Relaxed structures: Ga4B2As3Sb3

Biaxial strain was applied to Ga4B2As3Sb3 in the (0001) plane. Positive strain is tensile. The atoms and the rest of the lattice relaxed, so that the only stress is the imposed one.

Ga4B2As3Sb3 (P3m1), relaxed in PBEsol (our DFT code):
{"group": "P3m1", "cell": {"a": 3.968, "c": 19.68}, "sites": [["As", "1a", 0, 0, 0.11], ["As", "1c", "2/3", "1/3", 0.4644], ["As", "1c", "2/3", "1/3", 0.9748], ["B", "1a", 0, 0, 0.0053], ["B", "1a", 0, 0, 0.4947], ["Ga", "1b", "1/3", "2/3", 0.1528], ["Ga", "1b", "1/3", "2/3", 0.6644], ["Ga", "1c", "2/3", "1/3", 0.3408], ["Ga", "1c", "2/3", "1/3", 0.8514], ["Sb", "1a", 0, 0, 0.6094], ["Sb", "1b", "1/3", "2/3", 0.2858], ["Sb", "1b", "1/3", "2/3", 0.7962]]}

Ga4B2As3Sb3 (P3m1), relaxed in PBEsol+D3(BJ) (GPAW):
{"group": "P3m1", "cell": {"a": 3.927, "c": 19.6}, "sites": [["As", "1a", 0, 0, 0.1095], ["As", "1c", "2/3", "1/3", 0.4652], ["As", "1c", "2/3", "1/3", 0.9751], ["B", "1a", 0, 0, 0.0048], ["B", "1a", 0, 0, 0.4946], ["Ga", "1b", "1/3", "2/3", 0.1532], ["Ga", "1b", "1/3", "2/3", 0.6645], ["Ga", "1c", "2/3", "1/3", 0.3416], ["Ga", "1c", "2/3", "1/3", 0.8516], ["Sb", "1a", 0, 0, 0.6089], ["Sb", "1b", "1/3", "2/3", 0.2854], ["Sb", "1b", "1/3", "2/3", 0.7956]]}

Ga4B2As3Sb3 (P3m1), relaxed in N12 (VASP):
{"group": "P3m1", "cell": {"a": 3.966, "c": 19.664}, "sites": [["As", "1a", 0, 0, 0.1102], ["As", "1c", "2/3", "1/3", 0.4641], ["As", "1c", "2/3", "1/3", 0.9748], ["B", "1a", 0, 0, 0.0056], ["B", "1a", 0, 0, 0.4946], ["Ga", "1b", "1/3", "2/3", 0.153], ["Ga", "1b", "1/3", "2/3", 0.6641], ["Ga", "1c", "2/3", "1/3", 0.3406], ["Ga", "1c", "2/3", "1/3", 0.8515], ["Sb", "1a", 0, 0, 0.6093], ["Sb", "1b", "1/3", "2/3", 0.286], ["Sb", "1b", "1/3", "2/3", 0.7962]]}

Ga4B2As3Sb3 (P3m1), relaxed in rSCAN (VASP):
{"group": "P3m1", "cell": {"a": 3.998, "c": 19.708}, "sites": [["As", "1a", 0, 0, 0.1104], ["As", "1c", "2/3", "1/3", 0.4637], ["As", "1c", "2/3", "1/3", 0.9742], ["B", "1a", 0, 0, 0.0057], ["B", "1a", 0, 0, 0.4951], ["Ga", "1b", "1/3", "2/3", 0.1526], ["Ga", "1b", "1/3", "2/3", 0.6644], ["Ga", "1c", "2/3", "1/3", 0.3399], ["Ga", "1c", "2/3", "1/3", 0.8508], ["Sb", "1a", 0, 0, 0.6104], ["Sb", "1b", "1/3", "2/3", 0.2861], ["Sb", "1b", "1/3", "2/3", 0.7966]]}

Ga4B2As3Sb3 (P3m1), relaxed in HSE06 (our DFT code):
{"group": "P3m1", "cell": {"a": 3.986, "c": 19.756}, "sites": [["As", "1a", 0, 0, 0.1102], ["As", "1c", "2/3", "1/3", 0.4642], ["As", "1c", "2/3", "1/3", 0.9745], ["B", "1a", 0, 0, 0.0057], ["B", "1a", 0, 0, 0.4951], ["Ga", "1b", "1/3", "2/3", 0.1529], ["Ga", "1b", "1/3", "2/3", 0.6642], ["Ga", "1c", "2/3", "1/3", 0.3405], ["Ga", "1c", "2/3", "1/3", 0.851], ["Sb", "1a", 0, 0, 0.6096], ["Sb", "1b", "1/3", "2/3", 0.2861], ["Sb", "1b", "1/3", "2/3", 0.796]]}

Ga4B2As3Sb3 (P3m1), relaxed in B1WC (VASP):
{"group": "P3m1", "cell": {"a": 3.948, "c": 19.618}, "sites": [["As", "1a", 0, 0, 0.1104], ["As", "1c", "2/3", "1/3", 0.4639], ["As", "1c", "2/3", "1/3", 0.9746], ["B", "1a", 0, 0, 0.0054], ["B", "1a", 0, 0, 0.4945], ["Ga", "1b", "1/3", "2/3", 0.1532], ["Ga", "1b", "1/3", "2/3", 0.6645], ["Ga", "1c", "2/3", "1/3", 0.3405], ["Ga", "1c", "2/3", "1/3", 0.8514], ["Sb", "1a", 0, 0, 0.6095], ["Sb", "1b", "1/3", "2/3", 0.286], ["Sb", "1b", "1/3", "2/3", 0.7961]]}

Ga4B2As3Sb3 (P3m1), relaxed in LDA (CP2K):
{"group": "P3m1", "cell": {"a": 3.945, "c": 19.499}, "sites": [["As", "1a", 0, 0, 0.11], ["As", "1c", "2/3", "1/3", 0.4644], ["As", "1c", "2/3", "1/3", 0.9746], ["B", "1a", 0, 0, 0.0051], ["B", "1a", 0, 0, 0.4949], ["Ga", "1b", "1/3", "2/3", 0.1529], ["Ga", "1b", "1/3", "2/3", 0.6642], ["Ga", "1c", "2/3", "1/3", 0.3405], ["Ga", "1c", "2/3", "1/3", 0.8509], ["Sb", "1a", 0, 0, 0.6099], ["Sb", "1b", "1/3", "2/3", 0.2862], ["Sb", "1b", "1/3", "2/3", 0.7963]]}

Ga4B2As3Sb3 (P3m1), +0.5% biaxial strain in the (0001) plane, relaxed in r2SCAN (our DFT code):
{"group": "P3m1", "cell": {"a": 4.014, "c": 19.665}, "sites": [["As", "1a", 0, 0, 0.1106], ["As", "1c", "2/3", "1/3", 0.4639], ["As", "1c", "2/3", "1/3", 0.9741], ["B", "1a", 0, 0, 0.0056], ["B", "1a", 0, 0, 0.4951], ["Ga", "1b", "1/3", "2/3", 0.1527], ["Ga", "1b", "1/3", "2/3", 0.664], ["Ga", "1c", "2/3", "1/3", 0.3401], ["Ga", "1c", "2/3", "1/3", 0.8505], ["Sb", "1a", 0, 0, 0.6105], ["Sb", "1b", "1/3", "2/3", 0.2864], ["Sb", "1b", "1/3", "2/3", 0.7965]]}

Ga4B2As3Sb3 (P3m1), +0.5% biaxial strain in the (0001) plane, relaxed in PBEsol (our DFT code):
{"group": "P3m1", "cell": {"a": 3.988, "c": 19.637}, "sites": [["As", "1a", 0, 0, 0.1101], ["As", "1c", "2/3", "1/3", 0.4644], ["As", "1c", "2/3", "1/3", 0.9748], ["B", "1a", 0, 0, 0.0053], ["B", "1a", 0, 0, 0.4947], ["Ga", "1b", "1/3", "2/3", 0.1527], ["Ga", "1b", "1/3", "2/3", 0.6642], ["Ga", "1c", "2/3", "1/3", 0.3406], ["Ga", "1c", "2/3", "1/3", 0.8511], ["Sb", "1a", 0, 0, 0.6097], ["Sb", "1b", "1/3", "2/3", 0.2861], ["Sb", "1b", "1/3", "2/3", 0.7963]]}

Ga4B2As3Sb3 (P3m1), +0.5% biaxial strain in the (0001) plane, relaxed in PBEsol+D3(BJ) (GPAW):
{"group": "P3m1", "cell": {"a": 3.947, "c": 19.546}, "sites": [["As", "1a", 0, 0, 0.1098], ["As", "1c", "2/3", "1/3", 0.4651], ["As", "1c", "2/3", "1/3", 0.9751], ["B", "1a", 0, 0, 0.0048], ["B", "1a", 0, 0, 0.4946], ["Ga", "1b", "1/3", "2/3", 0.1531], ["Ga", "1b", "1/3", "2/3", 0.6643], ["Ga", "1c", "2/3", "1/3", 0.3411], ["Ga", "1c", "2/3", "1/3", 0.8512], ["Sb", "1a", 0, 0, 0.6092], ["Sb", "1b", "1/3", "2/3", 0.2858], ["Sb", "1b", "1/3", "2/3", 0.7958]]}

Ga4B2As3Sb3 (P3m1), +0.5% biaxial strain in the (0001) plane, relaxed in N12 (VASP):
{"group": "P3m1", "cell": {"a": 3.986, "c": 19.622}, "sites": [["As", "1a", 0, 0, 0.1104], ["As", "1c", "2/3", "1/3", 0.4641], ["As", "1c", "2/3", "1/3", 0.9749], ["B", "1a", 0, 0, 0.0056], ["B", "1a", 0, 0, 0.4946], ["Ga", "1b", "1/3", "2/3", 0.1528], ["Ga", "1b", "1/3", "2/3", 0.6639], ["Ga", "1c", "2/3", "1/3", 0.3402], ["Ga", "1c", "2/3", "1/3", 0.8513], ["Sb", "1a", 0, 0, 0.6096], ["Sb", "1b", "1/3", "2/3", 0.2862], ["Sb", "1b", "1/3", "2/3", 0.7965]]}

Ga4B2As3Sb3 (P3m1), +0.5% biaxial strain in the (0001) plane, relaxed in rSCAN (VASP):
{"group": "P3m1", "cell": {"a": 4.018, "c": 19.669}, "sites": [["As", "1a", 0, 0, 0.1104], ["As", "1c", "2/3", "1/3", 0.4638], ["As", "1c", "2/3", "1/3", 0.9741], ["B", "1a", 0, 0, 0.0056], ["B", "1a", 0, 0, 0.4952], ["Ga", "1b", "1/3", "2/3", 0.1523], ["Ga", "1b", "1/3", "2/3", 0.6644], ["Ga", "1c", "2/3", "1/3", 0.3398], ["Ga", "1c", "2/3", "1/3", 0.8505], ["Sb", "1a", 0, 0, 0.6107], ["Sb", "1b", "1/3", "2/3", 0.2862], ["Sb", "1b", "1/3", "2/3", 0.7969]]}

Ga4B2As3Sb3 (P3m1), +0.5% biaxial strain in the (0001) plane, relaxed in HSE06 (our DFT code):
{"group": "P3m1", "cell": {"a": 4.006, "c": 19.712}, "sites": [["As", "1a", 0, 0, 0.1103], ["As", "1c", "2/3", "1/3", 0.4642], ["As", "1c", "2/3", "1/3", 0.9745], ["B", "1a", 0, 0, 0.0057], ["B", "1a", 0, 0, 0.4952], ["Ga", "1b", "1/3", "2/3", 0.1528], ["Ga", "1b", "1/3", "2/3", 0.664], ["Ga", "1c", "2/3", "1/3", 0.3402], ["Ga", "1c", "2/3", "1/3", 0.8507], ["Sb", "1a", 0, 0, 0.6099], ["Sb", "1b", "1/3", "2/3", 0.2863], ["Sb", "1b", "1/3", "2/3", 0.7962]]}

Ga4B2As3Sb3 (P3m1), +0.5% biaxial strain in the (0001) plane, relaxed in B1WC (VASP):
{"group": "P3m1", "cell": {"a": 3.968, "c": 19.571}, "sites": [["As", "1a", 0, 0, 0.1105], ["As", "1c", "2/3", "1/3", 0.464], ["As", "1c", "2/3", "1/3", 0.9746], ["B", "1a", 0, 0, 0.0054], ["B", "1a", 0, 0, 0.4945], ["Ga", "1b", "1/3", "2/3", 0.153], ["Ga", "1b", "1/3", "2/3", 0.6643], ["Ga", "1c", "2/3", "1/3", 0.3403], ["Ga", "1c", "2/3", "1/3", 0.851], ["Sb", "1a", 0, 0, 0.6098], ["Sb", "1b", "1/3", "2/3", 0.2862], ["Sb", "1b", "1/3", "2/3", 0.7963]]}

Ga4B2As3Sb3 (P3m1), +1% biaxial strain in the (0001) plane, relaxed in r2SCAN (our DFT code):
{"group": "P3m1", "cell": {"a": 4.034, "c": 19.626}, "sites": [["As", "1a", 0, 0, 0.1107], ["As", "1c", "2/3", "1/3", 0.4639], ["As", "1c", "2/3", "1/3", 0.9741], ["B", "1a", 0, 0, 0.0056], ["B", "1a", 0, 0, 0.4952], ["Ga", "1b", "1/3", "2/3", 0.1526], ["Ga", "1b", "1/3", "2/3", 0.6638], ["Ga", "1c", "2/3", "1/3", 0.3398], ["Ga", "1c", "2/3", "1/3", 0.8502], ["Sb", "1a", 0, 0, 0.6107], ["Sb", "1b", "1/3", "2/3", 0.2867], ["Sb", "1b", "1/3", "2/3", 0.7967]]}

Ga4B2As3Sb3 (P3m1), +1% biaxial strain in the (0001) plane, relaxed in PBEsol (our DFT code):
{"group": "P3m1", "cell": {"a": 4.008, "c": 19.594}, "sites": [["As", "1a", 0, 0, 0.1103], ["As", "1c", "2/3", "1/3", 0.4645], ["As", "1c", "2/3", "1/3", 0.9748], ["B", "1a", 0, 0, 0.0053], ["B", "1a", 0, 0, 0.4948], ["Ga", "1b", "1/3", "2/3", 0.1526], ["Ga", "1b", "1/3", "2/3", 0.6639], ["Ga", "1c", "2/3", "1/3", 0.3403], ["Ga", "1c", "2/3", "1/3", 0.8507], ["Sb", "1a", 0, 0, 0.61], ["Sb", "1b", "1/3", "2/3", 0.2863], ["Sb", "1b", "1/3", "2/3", 0.7965]]}

Ga4B2As3Sb3 (P3m1), +1% biaxial strain in the (0001) plane, relaxed in PBEsol+D3(BJ) (GPAW):
{"group": "P3m1", "cell": {"a": 3.966, "c": 19.498}, "sites": [["As", "1a", 0, 0, 0.11], ["As", "1c", "2/3", "1/3", 0.4651], ["As", "1c", "2/3", "1/3", 0.9751], ["B", "1a", 0, 0, 0.0048], ["B", "1a", 0, 0, 0.4947], ["Ga", "1b", "1/3", "2/3", 0.153], ["Ga", "1b", "1/3", "2/3", 0.6641], ["Ga", "1c", "2/3", "1/3", 0.3407], ["Ga", "1c", "2/3", "1/3", 0.8509], ["Sb", "1a", 0, 0, 0.6095], ["Sb", "1b", "1/3", "2/3", 0.2861], ["Sb", "1b", "1/3", "2/3", 0.796]]}

Ga4B2As3Sb3 (P3m1), +1% biaxial strain in the (0001) plane, relaxed in N12 (VASP):
{"group": "P3m1", "cell": {"a": 4.005, "c": 19.583}, "sites": [["As", "1a", 0, 0, 0.1106], ["As", "1c", "2/3", "1/3", 0.464], ["As", "1c", "2/3", "1/3", 0.9749], ["B", "1a", 0, 0, 0.0056], ["B", "1a", 0, 0, 0.4946], ["Ga", "1b", "1/3", "2/3", 0.1527], ["Ga", "1b", "1/3", "2/3", 0.6637], ["Ga", "1c", "2/3", "1/3", 0.3398], ["Ga", "1c", "2/3", "1/3", 0.8511], ["Sb", "1a", 0, 0, 0.6098], ["Sb", "1b", "1/3", "2/3", 0.2864], ["Sb", "1b", "1/3", "2/3", 0.7967]]}

Ga4B2As3Sb3 (P3m1), +1% biaxial strain in the (0001) plane, relaxed in rSCAN (VASP):
{"group": "P3m1", "cell": {"a": 4.038, "c": 19.635}, "sites": [["As", "1a", 0, 0, 0.1105], ["As", "1c", "2/3", "1/3", 0.4639], ["As", "1c", "2/3", "1/3", 0.974], ["B", "1a", 0, 0, 0.0055], ["B", "1a", 0, 0, 0.4952], ["Ga", "1b", "1/3", "2/3", 0.1523], ["Ga", "1b", "1/3", "2/3", 0.6643], ["Ga", "1c", "2/3", "1/3", 0.3397], ["Ga", "1c", "2/3", "1/3", 0.8502], ["Sb", "1a", 0, 0, 0.6109], ["Sb", "1b", "1/3", "2/3", 0.2866], ["Sb", "1b", "1/3", "2/3", 0.797]]}

Ga4B2As3Sb3 (P3m1), +1% biaxial strain in the (0001) plane, relaxed in HSE06 (our DFT code):
{"group": "P3m1", "cell": {"a": 4.026, "c": 19.672}, "sites": [["As", "1a", 0, 0, 0.1105], ["As", "1c", "2/3", "1/3", 0.4643], ["As", "1c", "2/3", "1/3", 0.9745], ["B", "1a", 0, 0, 0.0057], ["B", "1a", 0, 0, 0.4952], ["Ga", "1b", "1/3", "2/3", 0.1527], ["Ga", "1b", "1/3", "2/3", 0.6637], ["Ga", "1c", "2/3", "1/3", 0.34], ["Ga", "1c", "2/3", "1/3", 0.8503], ["Sb", "1a", 0, 0, 0.6101], ["Sb", "1b", "1/3", "2/3", 0.2866], ["Sb", "1b", "1/3", "2/3", 0.7964]]}

Ga4B2As3Sb3 (P3m1), +1% biaxial strain in the (0001) plane, relaxed in B1WC (VASP):
{"group": "P3m1", "cell": {"a": 3.988, "c": 19.529}, "sites": [["As", "1a", 0, 0, 0.1107], ["As", "1c", "2/3", "1/3", 0.464], ["As", "1c", "2/3", "1/3", 0.9746], ["B", "1a", 0, 0, 0.0054], ["B", "1a", 0, 0, 0.4946], ["Ga", "1b", "1/3", "2/3", 0.1529], ["Ga", "1b", "1/3", "2/3", 0.6641], ["Ga", "1c", "2/3", "1/3", 0.34], ["Ga", "1c", "2/3", "1/3", 0.8507], ["Sb", "1a", 0, 0, 0.6101], ["Sb", "1b", "1/3", "2/3", 0.2865], ["Sb", "1b", "1/3", "2/3", 0.7964]]}

Ga4B2As3Sb3 (P3m1), +1.5% biaxial strain in the (0001) plane, relaxed in r2SCAN (our DFT code):
{"group": "P3m1", "cell": {"a": 4.054, "c": 19.588}, "sites": [["As", "1a", 0, 0, 0.1109], ["As", "1c", "2/3", "1/3", 0.4639], ["As", "1c", "2/3", "1/3", 0.9741], ["B", "1a", 0, 0, 0.0056], ["B", "1a", 0, 0, 0.4952], ["Ga", "1b", "1/3", "2/3", 0.1525], ["Ga", "1b", "1/3", "2/3", 0.6636], ["Ga", "1c", "2/3", "1/3", 0.3395], ["Ga", "1c", "2/3", "1/3", 0.8499], ["Sb", "1a", 0, 0, 0.611], ["Sb", "1b", "1/3", "2/3", 0.2869], ["Sb", "1b", "1/3", "2/3", 0.7969]]}

Ga4B2As3Sb3 (P3m1), +1.5% biaxial strain in the (0001) plane, relaxed in PBEsol (our DFT code):
{"group": "P3m1", "cell": {"a": 4.028, "c": 19.552}, "sites": [["As", "1a", 0, 0, 0.1105], ["As", "1c", "2/3", "1/3", 0.4645], ["As", "1c", "2/3", "1/3", 0.9748], ["B", "1a", 0, 0, 0.0053], ["B", "1a", 0, 0, 0.4948], ["Ga", "1b", "1/3", "2/3", 0.1524], ["Ga", "1b", "1/3", "2/3", 0.6637], ["Ga", "1c", "2/3", "1/3", 0.34], ["Ga", "1c", "2/3", "1/3", 0.8504], ["Sb", "1a", 0, 0, 0.6103], ["Sb", "1b", "1/3", "2/3", 0.2866], ["Sb", "1b", "1/3", "2/3", 0.7967]]}

Ga4B2As3Sb3 (P3m1), +1.5% biaxial strain in the (0001) plane, relaxed in PBEsol+D3(BJ) (GPAW):
{"group": "P3m1", "cell": {"a": 3.986, "c": 19.452}, "sites": [["As", "1a", 0, 0, 0.1103], ["As", "1c", "2/3", "1/3", 0.4651], ["As", "1c", "2/3", "1/3", 0.9752], ["B", "1a", 0, 0, 0.0048], ["B", "1a", 0, 0, 0.4947], ["Ga", "1b", "1/3", "2/3", 0.1529], ["Ga", "1b", "1/3", "2/3", 0.6639], ["Ga", "1c", "2/3", "1/3", 0.3404], ["Ga", "1c", "2/3", "1/3", 0.8505], ["Sb", "1a", 0, 0, 0.6098], ["Sb", "1b", "1/3", "2/3", 0.2863], ["Sb", "1b", "1/3", "2/3", 0.7962]]}

Ga4B2As3Sb3 (P3m1), +1.5% biaxial strain in the (0001) plane, relaxed in N12 (VASP):
{"group": "P3m1", "cell": {"a": 4.025, "c": 19.543}, "sites": [["As", "1a", 0, 0, 0.1107], ["As", "1c", "2/3", "1/3", 0.464], ["As", "1c", "2/3", "1/3", 0.975], ["B", "1a", 0, 0, 0.0057], ["B", "1a", 0, 0, 0.4946], ["Ga", "1b", "1/3", "2/3", 0.1525], ["Ga", "1b", "1/3", "2/3", 0.6635], ["Ga", "1c", "2/3", "1/3", 0.3395], ["Ga", "1c", "2/3", "1/3", 0.8508], ["Sb", "1a", 0, 0, 0.6101], ["Sb", "1b", "1/3", "2/3", 0.2866], ["Sb", "1b", "1/3", "2/3", 0.7969]]}

Ga4B2As3Sb3 (P3m1), +1.5% biaxial strain in the (0001) plane, relaxed in HSE06 (our DFT code):
{"group": "P3m1", "cell": {"a": 4.046, "c": 19.632}, "sites": [["As", "1a", 0, 0, 0.1107], ["As", "1c", "2/3", "1/3", 0.4643], ["As", "1c", "2/3", "1/3", 0.9745], ["B", "1a", 0, 0, 0.0057], ["B", "1a", 0, 0, 0.4953], ["Ga", "1b", "1/3", "2/3", 0.1526], ["Ga", "1b", "1/3", "2/3", 0.6635], ["Ga", "1c", "2/3", "1/3", 0.3397], ["Ga", "1c", "2/3", "1/3", 0.85], ["Sb", "1a", 0, 0, 0.6104], ["Sb", "1b", "1/3", "2/3", 0.2868], ["Sb", "1b", "1/3", "2/3", 0.7966]]}

Ga4B2As3Sb3 (P3m1), +1.5% biaxial strain in the (0001) plane, relaxed in B1WC (VASP):
{"group": "P3m1", "cell": {"a": 4.008, "c": 19.488}, "sites": [["As", "1a", 0, 0, 0.1109], ["As", "1c", "2/3", "1/3", 0.4641], ["As", "1c", "2/3", "1/3", 0.9746], ["B", "1a", 0, 0, 0.0054], ["B", "1a", 0, 0, 0.4946], ["Ga", "1b", "1/3", "2/3", 0.1528], ["Ga", "1b", "1/3", "2/3", 0.6638], ["Ga", "1c", "2/3", "1/3", 0.3397], ["Ga", "1c", "2/3", "1/3", 0.8504], ["Sb", "1a", 0, 0, 0.6103], ["Sb", "1b", "1/3", "2/3", 0.2867], ["Sb", "1b", "1/3", "2/3", 0.7966]]}

Ga4B2As3Sb3 (P3m1), +1.5% biaxial strain in the (0001) plane, relaxed in LDA (CP2K):
{"group": "P3m1", "cell": {"a": 4.005, "c": 19.374}, "sites": [["As", "1a", 0, 0, 0.1106], ["As", "1c", "2/3", "1/3", 0.4645], ["As", "1c", "2/3", "1/3", 0.9746], ["B", "1a", 0, 0, 0.0051], ["B", "1a", 0, 0, 0.4951], ["Ga", "1b", "1/3", "2/3", 0.1525], ["Ga", "1b", "1/3", "2/3", 0.6636], ["Ga", "1c", "2/3", "1/3", 0.3397], ["Ga", "1c", "2/3", "1/3", 0.8499], ["Sb", "1a", 0, 0, 0.6107], ["Sb", "1b", "1/3", "2/3", 0.2869], ["Sb", "1b", "1/3", "2/3", 0.7968]]}

Ga4B2As3Sb3 (P3m1), +1.5% biaxial strain in the (0001) plane, other dimensions held, relaxed in r2SCAN (our DFT code):
{"group": "P3m1", "cell": {"a": 4.054, "c": 19.701}, "sites": [["As", "1a", 0, 0, 0.1107], ["As", "1c", "2/3", "1/3", 0.4639], ["As", "1c", "2/3", "1/3", 0.974], ["B", "1a", 0, 0, 0.0058], ["B", "1a", 0, 0, 0.4954], ["Ga", "1b", "1/3", "2/3", 0.1526], ["Ga", "1b", "1/3", "2/3", 0.6637], ["Ga", "1c", "2/3", "1/3", 0.3397], ["Ga", "1c", "2/3", "1/3", 0.85], ["Sb", "1a", 0, 0, 0.6108], ["Sb", "1b", "1/3", "2/3", 0.2868], ["Sb", "1b", "1/3", "2/3", 0.7968]]}

Ga4B2As3Sb3 (P3m1), +1.5% biaxial strain in the (0001) plane, other dimensions held, relaxed in PBEsol (our DFT code):
{"group": "P3m1", "cell": {"a": 4.028, "c": 19.681}, "sites": [["As", "1a", 0, 0, 0.1103], ["As", "1c", "2/3", "1/3", 0.4644], ["As", "1c", "2/3", "1/3", 0.9747], ["B", "1a", 0, 0, 0.0054], ["B", "1a", 0, 0, 0.495], ["Ga", "1b", "1/3", "2/3", 0.1525], ["Ga", "1b", "1/3", "2/3", 0.6638], ["Ga", "1c", "2/3", "1/3", 0.3402], ["Ga", "1c", "2/3", "1/3", 0.8506], ["Sb", "1a", 0, 0, 0.6101], ["Sb", "1b", "1/3", "2/3", 0.2865], ["Sb", "1b", "1/3", "2/3", 0.7966]]}

Ga4B2As3Sb3 (P3m1), +1.5% biaxial strain in the (0001) plane, other dimensions held, relaxed in PBEsol+D3(BJ) (GPAW):
{"group": "P3m1", "cell": {"a": 3.986, "c": 19.604}, "sites": [["As", "1a", 0, 0, 0.11], ["As", "1c", "2/3", "1/3", 0.465], ["As", "1c", "2/3", "1/3", 0.975], ["B", "1a", 0, 0, 0.005], ["B", "1a", 0, 0, 0.4949], ["Ga", "1b", "1/3", "2/3", 0.153], ["Ga", "1b", "1/3", "2/3", 0.664], ["Ga", "1c", "2/3", "1/3", 0.3406], ["Ga", "1c", "2/3", "1/3", 0.8507], ["Sb", "1a", 0, 0, 0.6096], ["Sb", "1b", "1/3", "2/3", 0.2862], ["Sb", "1b", "1/3", "2/3", 0.7961]]}

Ga4B2As3Sb3 (P3m1), +1.5% biaxial strain in the (0001) plane, other dimensions held, relaxed in N12 (VASP):
{"group": "P3m1", "cell": {"a": 4.025, "c": 19.662}, "sites": [["As", "1a", 0, 0, 0.1105], ["As", "1c", "2/3", "1/3", 0.4639], ["As", "1c", "2/3", "1/3", 0.9749], ["B", "1a", 0, 0, 0.0058], ["B", "1a", 0, 0, 0.4948], ["Ga", "1b", "1/3", "2/3", 0.1526], ["Ga", "1b", "1/3", "2/3", 0.6636], ["Ga", "1c", "2/3", "1/3", 0.3396], ["Ga", "1c", "2/3", "1/3", 0.851], ["Sb", "1a", 0, 0, 0.6099], ["Sb", "1b", "1/3", "2/3", 0.2865], ["Sb", "1b", "1/3", "2/3", 0.7968]]}

Ga4B2As3Sb3 (P3m1), +1.5% biaxial strain in the (0001) plane, other dimensions held, relaxed in rSCAN (VASP):
{"group": "P3m1", "cell": {"a": 4.058, "c": 19.713}, "sites": [["As", "1a", 0, 0, 0.1106], ["As", "1c", "2/3", "1/3", 0.4638], ["As", "1c", "2/3", "1/3", 0.9741], ["B", "1a", 0, 0, 0.0058], ["B", "1a", 0, 0, 0.4953], ["Ga", "1b", "1/3", "2/3", 0.1524], ["Ga", "1b", "1/3", "2/3", 0.6636], ["Ga", "1c", "2/3", "1/3", 0.3396], ["Ga", "1c", "2/3", "1/3", 0.8501], ["Sb", "1a", 0, 0, 0.6109], ["Sb", "1b", "1/3", "2/3", 0.2868], ["Sb", "1b", "1/3", "2/3", 0.7969]]}

Ga4B2As3Sb3 (P3m1), +1.5% biaxial strain in the (0001) plane, other dimensions held, relaxed in HSE06 (our DFT code):
{"group": "P3m1", "cell": {"a": 4.046, "c": 19.752}, "sites": [["As", "1a", 0, 0, 0.1105], ["As", "1c", "2/3", "1/3", 0.4643], ["As", "1c", "2/3", "1/3", 0.9744], ["B", "1a", 0, 0, 0.0058], ["B", "1a", 0, 0, 0.4954], ["Ga", "1b", "1/3", "2/3", 0.1527], ["Ga", "1b", "1/3", "2/3", 0.6636], ["Ga", "1c", "2/3", "1/3", 0.3399], ["Ga", "1c", "2/3", "1/3", 0.8502], ["Sb", "1a", 0, 0, 0.6102], ["Sb", "1b", "1/3", "2/3", 0.2867], ["Sb", "1b", "1/3", "2/3", 0.7964]]}

Ga4B2As3Sb3 (P3m1), +1.5% biaxial strain in the (0001) plane, other dimensions held, relaxed in B1WC (VASP):
{"group": "P3m1", "cell": {"a": 4.008, "c": 19.618}, "sites": [["As", "1a", 0, 0, 0.1107], ["As", "1c", "2/3", "1/3", 0.464], ["As", "1c", "2/3", "1/3", 0.9745], ["B", "1a", 0, 0, 0.0056], ["B", "1a", 0, 0, 0.4948], ["Ga", "1b", "1/3", "2/3", 0.1529], ["Ga", "1b", "1/3", "2/3", 0.6639], ["Ga", "1c", "2/3", "1/3", 0.3398], ["Ga", "1c", "2/3", "1/3", 0.8506], ["Sb", "1a", 0, 0, 0.6102], ["Sb", "1b", "1/3", "2/3", 0.2866], ["Sb", "1b", "1/3", "2/3", 0.7965]]}
